Relaxed structures: Ti3Mo

In Ti3Mo, every Ti atom was replaced by Zr, Nb or Ta. Each began in the structure of Ti3Mo, and the atoms and the lattice relaxed within its symmetry.

Ti3Mo (Imma), relaxed in r2SCAN+D3(BJ)-ATM+SOC (our DFT code):
{"group": "Imma", "cell": {"a": 6.465, "b": 6.559, "c": 6.152}, "sites": [["Mo", "4e", 0, 0.25, 0.4777], ["Ti", "4e", 0, 0.25, 0.0393], ["Ti", "8g", 0.25, 0.0224, 0.75]]}

Ti3Mo (Imma), relaxed in HSEsol (our DFT code):
{"group": "Imma", "cell": {"a": 6.474, "b": 6.583, "c": 6.03}, "sites": [["Mo", "4e", 0, 0.25, 0.4729], ["Ti", "4e", 0, 0.25, 0.0457], ["Ti", "8g", 0.25, 0.0255, 0.75]]}

Ti3Mo (Imma), relaxed in HSE06 (our DFT code):
{"group": "Imma", "cell": {"a": 6.517, "b": 6.642, "c": 6.089}, "sites": [["Mo", "4e", 0, 0.25, 0.4723], ["Ti", "4e", 0, 0.25, 0.0458], ["Ti", "8g", 0.25, 0.0252, 0.75]]}

Zr3Mo (Imma), relaxed in r2SCAN (our DFT code):
{"group": "Imma", "cell": {"a": 7.046, "b": 7.121, "c": 6.654}, "sites": [["Mo", "4e", 0, 0.25, 0.4731], ["Zr", "4e", 0, 0.25, 0.0439], ["Zr", "8g", 0.25, 0.0203, 0.75]]}

Zr3Mo (Imma), relaxed in PBEsol (VASP):
{"group": "Imma", "cell": {"a": 6.869, "b": 6.869, "c": 6.727}, "sites": [["Mo", "4e", 0, 0.25, 0.2327], ["Zr", "4e", 0, 0.25, 0.7767], ["Zr", "8f", 0.2383, 0, 0.5]]}

Zr3Mo (Imma), relaxed in r2SCAN+D3(BJ)-ATM+SOC (our DFT code):
{"group": "Imma", "cell": {"a": 7.01, "b": 7.083, "c": 6.646}, "sites": [["Mo", "4e", 0, 0.25, 0.474], ["Zr", "4e", 0, 0.25, 0.0429], ["Zr", "8g", 0.25, 0.0199, 0.75]]}

Zr3Mo (Imma), relaxed in HSEsol (our DFT code):
{"group": "Imma", "cell": {"a": 7.035, "b": 7.073, "c": 6.546}, "sites": [["Mo", "4e", 0, 0.25, 0.4685], ["Zr", "4e", 0, 0.25, 0.0478], ["Zr", "8g", 0.25, 0.022, 0.75]]}

Zr3Mo (Imma), relaxed in HSE06 (our DFT code):
{"group": "Imma", "cell": {"a": 7.113, "b": 7.16, "c": 6.571}, "sites": [["Mo", "4e", 0, 0.25, 0.4673], ["Zr", "4e", 0, 0.25, 0.0488], ["Zr", "8g", 0.25, 0.0227, 0.75]]}

Nb3Mo (P4/mmm), relaxed in r2SCAN+D3(BJ)-ATM+SOC (our DFT code):
{"group": "P4/mmm", "cell": {"a": 4.594, "c": 3.248}, "sites": [["Mo", "1d", 0.5, 0.5, 0.5], ["Nb", "1b", 0, 0, 0.5], ["Nb", "2f", 0, 0.5, 0]]}

Nb3Mo (P4/mmm), relaxed in HSEsol (our DFT code):
{"group": "P4/mmm", "cell": {"a": 4.561, "c": 3.222}, "sites": [["Mo", "1d", 0.5, 0.5, 0.5], ["Nb", "1b", 0, 0, 0.5], ["Nb", "2f", 0, 0.5, 0]]}

Nb3Mo (P4/mmm), relaxed in HSE06 (our DFT code):
{"group": "P4/mmm", "cell": {"a": 4.59, "c": 3.248}, "sites": [["Mo", "1d", 0.5, 0.5, 0.5], ["Nb", "1b", 0, 0, 0.5], ["Nb", "2f", 0, 0.5, 0]]}

Ta3Mo (P4/mmm), relaxed in r2SCAN (our DFT code):
{"group": "P4/mmm", "cell": {"a": 4.611, "c": 3.258}, "sites": [["Mo", "1d", 0.5, 0.5, 0.5], ["Ta", "1b", 0, 0, 0.5], ["Ta", "2f", 0, 0.5, 0]]}

Ta3Mo (P4/mmm), relaxed in r2SCAN+D3(BJ)-ATM+SOC (our DFT code):
{"group": "P4/mmm", "cell": {"a": 4.599, "c": 3.249}, "sites": [["Mo", "1d", 0.5, 0.5, 0.5], ["Ta", "1b", 0, 0, 0.5], ["Ta", "2f", 0, 0.5, 0]]}

Ta3Mo (P4/mmm), relaxed in HSEsol (our DFT code):
{"group": "P4/mmm", "cell": {"a": 4.563, "c": 3.246}, "sites": [["Mo", "1d", 0.5, 0.5, 0.5], ["Ta", "1b", 0, 0, 0.5], ["Ta", "2f", 0, 0.5, 0]]}

Ta3Mo (P4/mmm), relaxed in HSE06 (our DFT code):
{"group": "P4/mmm", "cell": {"a": 4.592, "c": 3.274}, "sites": [["Mo", "1d", 0.5, 0.5, 0.5], ["Ta", "1b", 0, 0, 0.5], ["Ta", "2f", 0, 0.5, 0]]}
